Computed properties of Ir2NiCoAl8 (C222)

Ir2NiCoAl8 was derived from Ir2PtCuAl8 (C222; itself made from Al2Cu by substitution) by replacing Pt by Ni, then replacing Cu by Co.

Method
PBEsol: plane-wave DFT (GPAW), gave the structure
MACE-MPA-0: machine-learned potential, relaxed for itself
PBE: plane-wave DFT (VASP), relaxed for itself

Computing times, on virtual CPUs of a shared server
Method | k-points | One run
PBEsol (GPAW) | 7×7×4 | 2.7 min on 6 CPUs
PBE (VASP) | 7×7×4 | not given
r2SCAN (VASP) | 7×7×4 | not given
MACE-MPA-0 | n/a | 1.1 s on 1 CPU
One run is the wall time to compute the 12-atom cell from scratch, at fixed geometry with those k-points, plus any analysis of its bands, orbitals and charges, which differs between methods.

The density of states is a broadened average over interpolated bands, and can be 20% or more from the value at the Fermi level itself. The properties listed below are for a state with no moment on Co or Ni.

Structure
data_Ir2NiCoAl8
_symmetry_space_group_name_H-M 'C222'
_symmetry_Int_Tables_number 21
_cell_length_a 5.192
_cell_length_b 8.307
_cell_length_c 8.309
_cell_angle_alpha 90
_cell_angle_beta 90
_cell_angle_gamma 90
loop_
_atom_site_label
_atom_site_fract_x
_atom_site_fract_y
_atom_site_fract_z
Al1 0.2543 0.0706 0.2476
Al2 0.25 0.25 0.5725
Al3 0.25 0.75 0.07
Co1 0 0.5 0
Ir1 0 0 0
Ir2 0 0.5 0.5
Ni1 0 0 0.5

Properties
Property | PBEsol | MACE-MPA-0 | PBE
Formation energy (eV/atom) | −0.517 | −0.570 | −0.535
Volume per atom (Å³) | 14.93 | 15.17 | 15.34
Bulk modulus (GPa) | n/a | 76 | n/a
Density of states within 0.4 eV of E_F (states/eV per atom) | 0.48 | n/a | 0.48

It has no band gap in PBEsol.

Stability
At 0 K, MACE-MPA-0 finds no imaginary vibration in a supercell of 48 atoms.